Trigonal Ag3Cu2In from first principles

The starting structure is that of Ag (P6_3/mmc), with 1/6 of the Ag replaced by In and 1/3 of the Ag replaced by Cu in one ordered arrangement.

How was it computed?
The geometry is from PBE (VASP, 500 eV cutoff) under symmetry constraints. Values from the machine-learned potential PET-OMat-S follow a separate relaxation.

Computing times, on virtual CPUs of a shared server
Method | k-points | One run
PBE (VASP) | 12×12×1 | 3.4 min on 2 CPUs
PET-OMat-S | n/a | under 1 s on 1 CPU
One run is the wall time to compute the 12-atom cell from scratch, at fixed geometry with those k-points, plus any analysis of its bands, orbitals and charges, which differs between methods.

A machine-learned potential finds that this structure, once disturbed, distorts and gains at least 25 meV per atom. The density of states is a broadened average over interpolated bands, and can be 20% or more from the value at the Fermi level itself.

What does the calculation predict?
Formation energy (eV/atom): PBE gives 0.140, PET-OMat-S gives 0.132
Volume per atom (Å³): PBE gives 17.23, PET-OMat-S gives 17.06
Bulk modulus (GPa): PET-OMat-S gives 83
Density of states within 0.4 eV of E_F (states/eV per atom): PBE gives 0.32

It has no band gap in PBE.

What is known of its stability?
At 0 K, PET-OMat-S finds it unstable, with imaginary vibration in a supercell of 48 atoms (down to 29i cm⁻¹). In PBE it is unstable against its elements.

Where are the atoms?
data_Ag3Cu2In
_symmetry_space_group_name_H-M 'P3m1'
_symmetry_Int_Tables_number 156
_cell_length_a 2.958
_cell_length_b 2.958
_cell_length_c 27.283
_cell_angle_alpha 90
_cell_angle_beta 90
_cell_angle_gamma 120
loop_
_atom_site_label
_atom_site_fract_x
_atom_site_fract_y
_atom_site_fract_z
Cu1 0 0 0.1645
Cu2 0.3333 0.6667 0.0971
Cu3 0 0 0.3203
Cu4 0 0 0.6655
Ag1 0 0 0.0191
Ag2 0.6667 0.3333 0.2426
Ag3 0.3333 0.6667 0.3972
Ag4 0.6667 0.3333 0.5882
Ag5 0.3333 0.6667 0.7427
Ag6 0.6667 0.3333 0.9323
In1 0 0 0.4926
In2 0 0 0.838